LaVS4 (P-6m2)

LaVS4 was modelled from ScVS4 (P-6m2; itself made from WSe2 by substitution) by replacing Sc by La.

VASP relaxed the cell in PBE+D3(BJ), with PBE PAW potentials (S, V_sv, La), a 500 eV cutoff, Gaussian smearing of 0.1 eV.

Computing times, on virtual CPUs of a shared server
Method | k-points | One run
PBE+D3(BJ) (VASP) | 14×14×3 | 3.1 min on 2 CPUs
One run is the wall time to compute the 6-atom cell from scratch, at fixed geometry with those k-points, plus any analysis of its bands, orbitals and charges, which differs between methods.

The cell's proportions changed by 40% as it relaxed. A machine-learned potential finds that this structure, once disturbed, distorts and gains at least 278 meV per atom. The density of states is a broadened average over interpolated bands, and can be 20% or more from the value at the Fermi level itself. The formation energy's elemental references include the S8 molecule. Bulk LaVS4 was computed with parallel spins. At its relaxed geometry under PBE+D3(BJ), the lower of two antiparallel starts ends within 15 meV per magnetic atom, so the true order is left open.

The crystal is hexagonal (P-6m2). Its primitive cell in POSCAR format:
LaVS4
1.0
-1.9243 0 3.3329
-1.9243 0 -3.3329
0 -10.1184 0
S La V
4 1 1
Direct
0.3333 0.6667 0.3293
0.6667 0.3333 0.8907
0.3333 0.6667 0.6707
0.6667 0.3333 0.1093
0.6667 0.3333 0.5
0.3333 0.6667 0

Property | PBE+D3(BJ)
Formation energy (eV/atom) | −0.901
Spin moment per atom (μB) | 0.33
Volume per atom (Å³) | 21.63
Density of states at E_F (states/eV per atom) | 0.64

It has no band gap in PBE+D3(BJ), and the states at the Fermi level are mainly V d and S p.